Relaxed structures: MgHfZn

In MgHfZn, every Mg atom was replaced by Al, Cd or In. Each began in the structure of MgHfZn, and the atoms and the lattice relaxed within its symmetry.

MgHfZn (I4mm), relaxed in PBEsol (our DFT code):
{"group": "I4mm", "cell": {"a": 3.043, "c": 11.988}, "sites": [["Hf", "2a", 0, 0, 0.6942], ["Mg", "2a", 0, 0, 0.9998], ["Zn", "2a", 0, 0, 0.3458]]}

MgHfZn (I4mm), relaxed in LDA (GPAW):
{"group": "I4mm", "cell": {"a": 3.005, "c": 11.828}, "sites": [["Hf", "2a", 0, 0, 0.6943], ["Mg", "2a", 0, 0, 0.9991], ["Zn", "2a", 0, 0, 0.3464]]}

MgHfZn (I4mm), relaxed in OFR2 (VASP):
{"group": "I4mm", "cell": {"a": 3.04, "c": 11.937}, "sites": [["Hf", "2a", 0, 0, 0.6942], ["Mg", "2a", 0, 0, 0.9991], ["Zn", "2a", 0, 0, 0.3464]]}

MgHfZn (I4mm), relaxed in r2SCAN+rVV10 (our DFT code):
{"group": "I4mm", "cell": {"a": 3.055, "c": 11.99}, "sites": [["Hf", "2a", 0, 0, 0.6944], ["Mg", "2a", 0, 0, 0.999], ["Zn", "2a", 0, 0, 0.3465]]}

MgHfZn (I4mm), relaxed in HSE06 (our DFT code):
{"group": "I4mm", "cell": {"a": 3.107, "c": 12.005}, "sites": [["Hf", "2a", 0, 0, 0.6945], ["Mg", "2a", 0, 0, 0.0004], ["Zn", "2a", 0, 0, 0.3449]]}

AlHfZn (I4mm), relaxed in PBEsol (our DFT code):
{"group": "I4mm", "cell": {"a": 3.014, "c": 11.02}, "sites": [["Al", "2a", 0, 0, 0.0022], ["Hf", "2a", 0, 0, 0.6813], ["Zn", "2a", 0, 0, 0.3563]]}

AlHfZn (I4mm), relaxed in LDA (GPAW):
{"group": "I4mm", "cell": {"a": 2.985, "c": 10.893}, "sites": [["Al", "2a", 0, 0, 0.0016], ["Hf", "2a", 0, 0, 0.6819], ["Zn", "2a", 0, 0, 0.3564]]}

AlHfZn (I4mm), relaxed in OFR2 (VASP):
{"group": "I4mm", "cell": {"a": 3.009, "c": 11.027}, "sites": [["Al", "2a", 0, 0, 0.0019], ["Hf", "2a", 0, 0, 0.6814], ["Zn", "2a", 0, 0, 0.3565]]}

AlHfZn (I4mm), relaxed in r2SCAN+rVV10 (our DFT code):
{"group": "I4mm", "cell": {"a": 3.018, "c": 11.036}, "sites": [["Al", "2a", 0, 0, 0.0016], ["Hf", "2a", 0, 0, 0.6812], ["Zn", "2a", 0, 0, 0.3571]]}

AlHfZn (I4mm), relaxed in HSE06 (our DFT code):
{"group": "I4mm", "cell": {"a": 3.016, "c": 11.484}, "sites": [["Al", "2a", 0, 0, 0.0063], ["Hf", "2a", 0, 0, 0.6791], ["Zn", "2a", 0, 0, 0.3545]]}

CdHfZn (I4mm), relaxed in PBEsol (our DFT code) (doubtful: two programs disagree under PBEsol):
{"group": "I4mm", "cell": {"a": 3.03, "c": 11.853}, "sites": [["Cd", "2a", 0, 0, 0.0021], ["Hf", "2a", 0, 0, 0.6914], ["Zn", "2a", 0, 0, 0.3463]]}

CdHfZn (I4mm), relaxed in LDA (GPAW):
{"group": "I4mm", "cell": {"a": 2.993, "c": 11.658}, "sites": [["Cd", "2a", 0, 0, 0.0014], ["Hf", "2a", 0, 0, 0.6913], ["Zn", "2a", 0, 0, 0.3471]]}

CdHfZn (I4mm), relaxed in OFR2 (VASP):
{"group": "I4mm", "cell": {"a": 3.032, "c": 11.849}, "sites": [["Cd", "2a", 0, 0, 0.0022], ["Hf", "2a", 0, 0, 0.6918], ["Zn", "2a", 0, 0, 0.3458]]}

CdHfZn (I4mm), relaxed in r2SCAN+rVV10 (our DFT code):
{"group": "I4mm", "cell": {"a": 3.042, "c": 11.876}, "sites": [["Cd", "2a", 0, 0, 0.0016], ["Hf", "2a", 0, 0, 0.6917], ["Zn", "2a", 0, 0, 0.3465]]}

CdHfZn (I4mm), relaxed in HSE06 (our DFT code):
{"group": "I4mm", "cell": {"a": 3.085, "c": 12.038}, "sites": [["Cd", "2a", 0, 0, 0.0025], ["Hf", "2a", 0, 0, 0.6922], ["Zn", "2a", 0, 0, 0.3451]]}

InHfZn (I4mm), relaxed in r2SCAN (our DFT code):
{"group": "I4mm", "cell": {"a": 3.15, "c": 11.667}, "sites": [["Hf", "2a", 0, 0, 0.6919], ["In", "2a", 0, 0, 0.0034], ["Zn", "2a", 0, 0, 0.3446]]}

InHfZn (I4mm), relaxed in PBEsol (our DFT code):
{"group": "I4mm", "cell": {"a": 3.132, "c": 11.55}, "sites": [["Hf", "2a", 0, 0, 0.6917], ["In", "2a", 0, 0, 0.0035], ["Zn", "2a", 0, 0, 0.3446]]}

InHfZn (I4mm), relaxed in LDA (GPAW):
{"group": "I4mm", "cell": {"a": 3.097, "c": 11.377}, "sites": [["Hf", "2a", 0, 0, 0.6918], ["In", "2a", 0, 0, 0.003], ["Zn", "2a", 0, 0, 0.345]]}

InHfZn (I4mm), relaxed in OFR2 (VASP):
{"group": "I4mm", "cell": {"a": 3.13, "c": 11.568}, "sites": [["Hf", "2a", 0, 0, 0.6919], ["In", "2a", 0, 0, 0.0035], ["Zn", "2a", 0, 0, 0.3444]]}

InHfZn (I4mm), relaxed in r2SCAN+rVV10 (our DFT code):
{"group": "I4mm", "cell": {"a": 3.136, "c": 11.605}, "sites": [["Hf", "2a", 0, 0, 0.6917], ["In", "2a", 0, 0, 0.0031], ["Zn", "2a", 0, 0, 0.345]]}

InHfZn (I4mm), relaxed in HSE06 (our DFT code):
{"group": "I4mm", "cell": {"a": 3.123, "c": 12.156}, "sites": [["Hf", "2a", 0, 0, 0.6897], ["In", "2a", 0, 0, 0.0069], ["Zn", "2a", 0, 0, 0.3431]]}

AlHfZn (I4mm), held on the lattice of MgHfZn, relaxed in r2SCAN (our DFT code):
{"group": "I4mm", "cell": {"a": 3.067, "c": 12.03}, "sites": [["Al", "2a", 0, 0, 0.0067], ["Hf", "2a", 0, 0, 0.6804], ["Zn", "2a", 0, 0, 0.3527]]}

AlHfZn (I4mm), held on the lattice of MgHfZn, relaxed in PBEsol (our DFT code):
{"group": "I4mm", "cell": {"a": 3.043, "c": 11.987}, "sites": [["Al", "2a", 0, 0, 0.0074], ["Hf", "2a", 0, 0, 0.6808], ["Zn", "2a", 0, 0, 0.3517]]}

AlHfZn (I4mm), held on the lattice of MgHfZn, relaxed in LDA (GPAW):
{"group": "I4mm", "cell": {"a": 3.005, "c": 11.827}, "sites": [["Al", "2a", 0, 0, 0.0064], ["Hf", "2a", 0, 0, 0.6815], ["Zn", "2a", 0, 0, 0.3519]]}

AlHfZn (I4mm), held on the lattice of MgHfZn, relaxed in OFR2 (VASP):
{"group": "I4mm", "cell": {"a": 3.04, "c": 11.936}, "sites": [["Al", "2a", 0, 0, 0.0064], ["Hf", "2a", 0, 0, 0.681], ["Zn", "2a", 0, 0, 0.3524]]}

AlHfZn (I4mm), held on the lattice of MgHfZn, relaxed in r2SCAN+rVV10 (our DFT code):
{"group": "I4mm", "cell": {"a": 3.055, "c": 11.991}, "sites": [["Al", "2a", 0, 0, 0.0064], ["Hf", "2a", 0, 0, 0.6807], ["Zn", "2a", 0, 0, 0.3527]]}

AlHfZn (I4mm), held on the lattice of MgHfZn, relaxed in HSE06 (our DFT code):
{"group": "I4mm", "cell": {"a": 3.107, "c": 12.004}, "sites": [["Al", "2a", 0, 0, 0.0095], ["Hf", "2a", 0, 0, 0.6786], ["Zn", "2a", 0, 0, 0.3517]]}
